Relaxed structures: CdTaVO6

In CdTaVO6, every Ta atom was replaced by As or Bi. Each began in the structure of CdTaVO6, and the atoms and the lattice relaxed within its symmetry.

CdTaVO6 (P-1), relaxed in PBEsol (GPAW):
{"group": "P-1", "cell": {"a": 5.171, "b": 6.858, "c": 7.33, "alpha": 67.74, "beta": 69.7, "gamma": 80.72}, "sites": [["Cd", "1c", 0, 0.5, 0], ["Cd", "1h", 0.5, 0.5, 0.5], ["O", "2i", 0.0618, 0.3924, 0.7355], ["O", "2i", 0.1977, 0.1845, 0.1683], ["O", "2i", 0.2409, 0.9391, 0.9266], ["O", "2i", 0.2639, 0.0648, 0.5583], ["O", "2i", 0.3338, 0.7997, 0.3408], ["O", "2i", 0.4344, 0.6371, 0.7721], ["Ta", "2i", 0.0484, 0.8668, 0.2276], ["V", "2i", 0.4562, 0.1278, 0.2782]]}

CdTaVO6 (P-1), relaxed in LDA (VASP):
{"group": "P-1", "cell": {"a": 5.132, "b": 6.777, "c": 7.276, "alpha": 67.59, "beta": 69.69, "gamma": 80.76}, "sites": [["Cd", "1c", 0, 0.5, 0], ["Cd", "1h", 0.5, 0.5, 0.5], ["O", "2i", 0.0601, 0.3954, 0.7309], ["O", "2i", 0.1964, 0.1865, 0.1659], ["O", "2i", 0.2394, 0.9379, 0.9262], ["O", "2i", 0.2643, 0.0636, 0.5582], ["O", "2i", 0.3394, 0.8053, 0.3392], ["O", "2i", 0.4327, 0.6339, 0.7718], ["Ta", "2i", 0.0496, 0.8679, 0.2281], ["V", "2i", 0.4564, 0.1267, 0.2783]]}

CdTaVO6 (P-1), relaxed in PBE+U (SIESTA):
{"group": "P-1", "cell": {"a": 5.241, "b": 6.985, "c": 7.423, "alpha": 67.95, "beta": 69.62, "gamma": 80.98}, "sites": [["Cd", "1c", 0, 0.5, 0], ["Cd", "1h", 0.5, 0.5, 0.5], ["O", "2i", 0.0616, 0.3884, 0.7333], ["O", "2i", 0.1992, 0.1835, 0.1685], ["O", "2i", 0.2382, 0.9378, 0.9276], ["O", "2i", 0.2635, 0.0649, 0.5596], ["O", "2i", 0.3319, 0.8042, 0.3384], ["O", "2i", 0.435, 0.6392, 0.7702], ["Ta", "2i", 0.0485, 0.868, 0.2274], ["V", "2i", 0.4571, 0.1252, 0.2787]]}

CdVAsO6 (P-1), relaxed in LDA (VASP):
{"group": "P-1", "cell": {"a": 4.923, "b": 6.63, "c": 7.081, "alpha": 68.18, "beta": 71.32, "gamma": 81.92}, "sites": [["As", "2i", 0.034, 0.8792, 0.2183], ["Cd", "1c", 0, 0.5, 0], ["Cd", "1h", 0.5, 0.5, 0.5], ["O", "2i", 0.0744, 0.3743, 0.74], ["O", "2i", 0.1605, 0.1697, 0.175], ["O", "2i", 0.2371, 0.9476, 0.9306], ["O", "2i", 0.2737, 0.0683, 0.5706], ["O", "2i", 0.3068, 0.8096, 0.3385], ["O", "2i", 0.4536, 0.6282, 0.7844], ["V", "2i", 0.4471, 0.1185, 0.2826]]}

CdVAsO6 (P-1), relaxed in PBE+U (SIESTA):
{"group": "P-1", "cell": {"a": 5.044, "b": 6.854, "c": 7.275, "alpha": 68.09, "beta": 71.76, "gamma": 82.06}, "sites": [["As", "2i", 0.0321, 0.8753, 0.2193], ["Cd", "1c", 0, 0.5, 0], ["Cd", "1h", 0.5, 0.5, 0.5], ["O", "2i", 0.072, 0.3769, 0.7364], ["O", "2i", 0.1664, 0.1754, 0.1744], ["O", "2i", 0.238, 0.9484, 0.9294], ["O", "2i", 0.2761, 0.068, 0.5696], ["O", "2i", 0.3071, 0.8137, 0.3369], ["O", "2i", 0.4502, 0.6344, 0.7803], ["V", "2i", 0.4467, 0.1194, 0.2828]]}

CdVBiO6 (P-1), relaxed in LDA (VASP):
{"group": "P-1", "cell": {"a": 5.286, "b": 6.787, "c": 7.486, "alpha": 66.73, "beta": 70.78, "gamma": 81.2}, "sites": [["Bi", "2i", 0.0526, 0.8606, 0.2337], ["Cd", "1c", 0, 0.5, 0], ["Cd", "1h", 0.5, 0.5, 0.5], ["O", "2i", 0.0684, 0.429, 0.7225], ["O", "2i", 0.2037, 0.1815, 0.1712], ["O", "2i", 0.2335, 0.9295, 0.9163], ["O", "2i", 0.2869, 0.0604, 0.5547], ["O", "2i", 0.3728, 0.8085, 0.3378], ["O", "2i", 0.443, 0.6234, 0.7803], ["V", "2i", 0.4668, 0.1291, 0.2802]]}

CdVBiO6 (P-1), relaxed in PBE+U (SIESTA):
{"group": "P-1", "cell": {"a": 5.427, "b": 6.991, "c": 7.7, "alpha": 66.95, "beta": 70.96, "gamma": 81.51}, "sites": [["Bi", "2i", 0.0543, 0.8597, 0.2341], ["Cd", "1c", 0, 0.5, 0], ["Cd", "1h", 0.5, 0.5, 0.5], ["O", "2i", 0.0685, 0.4293, 0.7205], ["O", "2i", 0.2134, 0.1836, 0.1701], ["O", "2i", 0.2273, 0.9212, 0.9157], ["O", "2i", 0.2848, 0.0563, 0.5537], ["O", "2i", 0.3798, 0.81, 0.3321], ["O", "2i", 0.4479, 0.6277, 0.7728], ["V", "2i", 0.4691, 0.1289, 0.2814]]}

CdVBiO6 (P-1), held on the lattice of CdTaVO6, relaxed in PBEsol (GPAW):
{"group": "P-1", "cell": {"a": 5.171, "b": 6.858, "c": 7.33, "alpha": 67.74, "beta": 69.7, "gamma": 80.71}, "sites": [["Bi", "2i", 0.0579, 0.8536, 0.2359], ["Cd", "1c", 0, 0.5, 0], ["Cd", "1h", 0.5, 0.5, 0.5], ["O", "2i", 0.0569, 0.4317, 0.7191], ["O", "2i", 0.204, 0.1808, 0.1647], ["O", "2i", 0.2299, 0.9293, 0.9171], ["O", "2i", 0.2733, 0.0505, 0.5557], ["O", "2i", 0.3856, 0.807, 0.3302], ["O", "2i", 0.4533, 0.621, 0.777], ["V", "2i", 0.4627, 0.1364, 0.2764]]}

CdVBiO6 (P-1), held on the lattice of CdTaVO6, relaxed in LDA (VASP):
{"group": "P-1", "cell": {"a": 5.132, "b": 6.777, "c": 7.276, "alpha": 67.59, "beta": 69.68, "gamma": 80.76}, "sites": [["Bi", "2i", 0.0625, 0.8523, 0.2386], ["Cd", "1c", 0, 0.5, 0], ["Cd", "1h", 0.5, 0.5, 0.5], ["O", "2i", 0.0521, 0.4414, 0.7111], ["O", "2i", 0.2095, 0.1831, 0.1596], ["O", "2i", 0.2182, 0.9161, 0.9177], ["O", "2i", 0.2715, 0.044, 0.5541], ["O", "2i", 0.4093, 0.8132, 0.3172], ["O", "2i", 0.4563, 0.6125, 0.7757], ["V", "2i", 0.4673, 0.1389, 0.2749]]}

CdVBiO6 (P-1), held on the lattice of CdTaVO6, relaxed in PBE+U (SIESTA):
{"group": "P-1", "cell": {"a": 5.241, "b": 6.984, "c": 7.423, "alpha": 67.95, "beta": 69.62, "gamma": 80.98}, "sites": [["Bi", "2i", 0.0653, 0.8499, 0.2408], ["Cd", "1c", 0, 0.5, 0], ["Cd", "1h", 0.5, 0.5, 0.5], ["O", "2i", 0.0515, 0.4422, 0.7079], ["O", "2i", 0.2085, 0.9046, 0.9186], ["O", "2i", 0.222, 0.1865, 0.1544], ["O", "2i", 0.2648, 0.0377, 0.5519], ["O", "2i", 0.4207, 0.8156, 0.3094], ["O", "2i", 0.4626, 0.6163, 0.7679], ["V", "2i", 0.4693, 0.14, 0.2741]]}
